Computed properties of Li4Ga2Al2Se3S5 (P1)

Li4Ga2Al2Se3S5 was built from Li2TlAlSe4 (I-4) by replacing 62.5% of the Se by S in an ordered pattern, then replacing Tl by Ga.

We optimised the atoms and lattice with plane-wave PBEsol in GPAW. We then ran the hybrid HSE06 (VASP) on the result. For comparison we relaxed it with the machine-learned potential PET-MAD-S 1.6+D3(BJ).

Computing times, on virtual CPUs of a shared AMD EPYC server
Method | k-points | One run
PBEsol (GPAW) | 4×4×4 | 3.7 min on 4 CPUs
r2SCAN (VASP) | 4×4×4 | not given
ωB97X (VASP) | 2×2×2 | not given
HSE06 (VASP) | 2×2×2 | not given
PET-MAD-S 1.6+D3(BJ) | n/a | under 1 s on 1 CPU
One run is the wall time to compute the 16-atom cell from scratch, at fixed geometry with those k-points, plus any analysis of its bands, orbitals and charges, which differs between methods.

The formation energy's elemental references include the S8 molecule.

The crystal is triclinic (P1). Its primitive cell in POSCAR format:
Li4Ga2Al2Se3S5
1.0
2.8564 2.822 -5.1859
2.8936 2.8195 5.2033
5.7576 -5.6489 0.0198
Li Al S Se Ga
4 2 5 3 2
Direct
0.0169 0.0056 0.9999
0.5184 0.4808 0.5007
0.993 0.5068 0.2383
0.484 0.0146 0.7503
0.0012 0.5027 0.7567
0.4915 0.0023 0.2501
0.6452 0.3866 0.7673
0.1365 0.8872 0.2626
0.6108 0.356 0.2349
0.1098 0.8574 0.7406
0.1352 0.3868 0.9879
0.618 0.8721 0.0058
0.1196 0.3721 0.5077
0.6224 0.8766 0.4963
0.4976 0.497 0.9993
0.9998 0.9954 0.5016

Property | PBEsol | HSE06 | PET-MAD-S 1.6+D3(BJ)
Band gap (eV) | 2.95 | 4.15 | n/a
Formation energy (eV/atom) | −1.082 | n/a | −1.315
Volume per atom (Å³) | 21.09 | n/a | 20.68
Bulk modulus (GPa) | n/a | n/a | 46

In PBEsol the gap is direct; the valence edge is mainly S p and Se p. ωB97X typically makes a semiconductor's gap 4.2 eV too wide. The hybrid ωB97X in the program VASP disagrees on the band gap, giving 8.82 eV.

At 0 K, PET-MAD-S 1.6+D3(BJ) finds no imaginary vibration in a supercell of 64 atoms.